Relaxed structures: HfTiSe3Te

In HfTiSe3Te, one Ti atom in 4 was replaced by In, Sb or Ta. All runs used one cell of 24 atoms, in which the atoms and the lattice relaxed.

In substituting for Ti in HfTiSe3Te (P21/m), 1 in 4, relaxed in r2SCAN+D3(BJ):
24
Lattice="0 -7.5057 0 6.5266 -3.7528 0.0001 -0.0002 3.7528 12.4116" pbc="T T T"
In 4.862 -8.444 0.073
Ti 5.011 -4.691 0.051
Se 2.71 -4.691 1.433
Se 6.053 -10.43 1.488
Se 2.55 -8.444 1.485
Se 6.053 -6.458 1.488
Te 3.784 -6.564 4.374
Te 3.784 -2.818 4.374
Se 0.54 -4.691 4.625
Se 0.536 -0.938 4.636
Hf 4.941 -8.444 6.213
Hf 4.941 -4.691 6.224
Hf 1.561 -2.815 6.177
Hf 1.561 0.938 6.177
Se 5.962 -6.572 7.769
Se 5.962 -2.81 7.769
Te 2.715 -4.691 8.024
Te 2.718 -0.938 8.012
Se 3.756 -2.721 10.946
Se 3.756 0.844 10.946
Se 0.624 -0.938 10.961
Se 0.533 2.815 10.96
Ti 1.702 -2.785 12.367
Ti 1.702 0.908 12.367

In substituting for Ti in HfTiSe3Te (P21/m), 1 in 4, relaxed in rVV10:
24
Lattice="0 -7.6084 0 6.6104 -3.8042 -0.0037 -0.0073 3.8042 12.4561" pbc="T T T"
Ti 5.095 -4.755 0.045
In 4.918 -8.559 0.12
Se 6.134 -10.598 1.525
Se 2.546 -8.559 1.513
Se 6.134 -6.521 1.525
Se 2.732 -4.755 1.452
Te 3.83 -6.653 4.367
Te 3.83 -2.857 4.367
Se 0.543 -4.755 4.613
Se 0.537 -0.951 4.627
Hf 5.003 -8.559 6.234
Hf 5.004 -4.755 6.25
Hf 1.577 -2.854 6.195
Hf 1.577 0.952 6.195
Se 6.038 -6.663 7.821
Se 6.038 -2.848 7.821
Te 2.747 -4.755 8.071
Te 2.748 -0.951 8.057
Se 3.793 -2.754 10.954
Se 0.622 -0.951 10.98
Se 3.793 0.852 10.954
Se 0.526 2.853 10.962
Ti 1.736 -2.812 12.39
Ti 1.736 0.91 12.39

Sb substituting for Ti in HfTiSe3Te (P21/m), 1 in 4, relaxed in r2SCAN+D3(BJ):
24
Lattice="0 -7.5247 0 6.5443 -3.7624 -0.0041 -0.0076 3.7624 12.553" pbc="T T T"
Ti 1.665 -6.518 0.007
Ti 1.665 -2.888 0.007
Sb 4.887 -8.465 0.066
Se 2.682 -4.703 1.448
Se 6.065 -10.477 1.478
Se 2.567 -8.465 1.462
Se 6.065 -6.454 1.478
Te 3.796 -6.583 4.45
Te 3.796 -2.823 4.45
Se 0.544 -4.703 4.706
Se 0.543 -0.941 4.714
Hf 4.958 -8.465 6.287
Hf 4.956 -4.703 6.293
Hf 1.571 -2.824 6.25
Hf 1.571 0.943 6.25
Se 5.983 -6.586 7.832
Se 5.983 -2.82 7.832
Te 2.728 -4.703 8.092
Te 2.729 -0.941 8.087
Se 3.756 -2.736 11.105
Se 0.617 -0.941 11.084
Se 3.756 0.855 11.105
Se 0.529 2.822 11.071
Ti 5.038 -0.941 12.477

Sb substituting for Ti in HfTiSe3Te (P21/m), 1 in 4, relaxed in rVV10:
24
Lattice="0 -7.6476 0 6.6456 -3.8238 -0.0071 -0.0135 3.8238 12.4593" pbc="T T T"
Ti 1.695 -6.614 0
Ti 1.695 -2.946 0
Sb 4.953 -8.604 0.088
Se 6.163 -10.677 1.505
Se 2.568 -8.604 1.487
Se 6.163 -6.53 1.505
Se 2.71 -4.78 1.475
Te 3.858 -6.69 4.381
Te 3.858 -2.87 4.381
Se 0.554 -4.78 4.626
Se 0.551 -0.956 4.64
Hf 5.041 -8.604 6.238
Hf 5.039 -4.78 6.249
Hf 1.594 -2.871 6.198
Hf 1.594 0.96 6.198
Se 6.079 -6.695 7.812
Se 6.079 -2.864 7.812
Te 2.773 -4.78 8.064
Te 2.774 -0.956 8.052
Se 0.523 2.868 10.948
Se 3.785 -2.758 10.985
Se 0.645 -0.956 10.963
Se 3.785 0.847 10.985
Ti 5.123 -0.956 12.377

Ta substituting for Ti in HfTiSe3Te (P21/m), 1 in 4, relaxed in r2SCAN+D3(BJ):
24
Lattice="0 -7.3803 0 6.408 -3.6901 -0.0034 -0.0065 3.6901 12.6778" pbc="T T T"
Ta 4.809 -8.303 0.022
Ti 4.813 -4.613 0.015
Se 2.661 -4.613 1.445
Se 5.893 -10.149 1.503
Se 2.66 -8.303 1.481
Se 5.893 -6.457 1.503
Te 3.72 -6.457 4.483
Te 3.72 -2.769 4.483
Se 0.536 -4.613 4.745
Se 0.535 -0.923 4.747
Hf 1.545 -2.768 6.318
Hf 1.545 0.923 6.318
Hf 4.85 -8.303 6.352
Hf 4.849 -4.613 6.354
Se 5.859 -6.458 7.925
Se 5.859 -2.767 7.925
Te 2.673 -4.613 8.19
Te 2.674 -0.923 8.185
Se 3.746 -2.766 11.198
Se 0.516 -0.923 11.177
Se 3.746 0.921 11.198
Se 0.516 2.768 11.211
Ti 1.599 -2.764 12.659
Ti 1.599 0.919 12.659

Ta substituting for Ti in HfTiSe3Te (P21/m), 1 in 4, relaxed in rVV10:
24
Lattice="0 -7.459 0 6.4792 -3.7295 -0.0023 -0.0044 3.7295 12.7322" pbc="T T T"
Ta 4.863 -8.391 0.029
Ti 4.866 -4.662 0.018
Se 5.963 -10.26 1.537
Se 2.685 -8.391 1.511
Se 5.963 -6.523 1.537
Se 2.689 -4.662 1.474
Te 3.765 -6.525 4.477
Te 3.765 -2.799 4.477
Se 0.54 -4.662 4.734
Se 0.54 -0.932 4.737
Hf 1.562 -2.798 6.34
Hf 1.562 0.933 6.34
Hf 4.905 -8.391 6.386
Hf 4.904 -4.662 6.39
Se 5.926 -6.527 7.993
Se 5.926 -2.796 7.993
Te 2.701 -0.932 8.246
Te 2.699 -4.662 8.252
Se 3.792 -2.793 11.222
Se 0.525 -0.932 11.197
Se 3.792 0.928 11.222
Se 0.523 2.797 11.233
Ti 1.621 -2.793 12.707
Ti 1.621 0.928 12.707
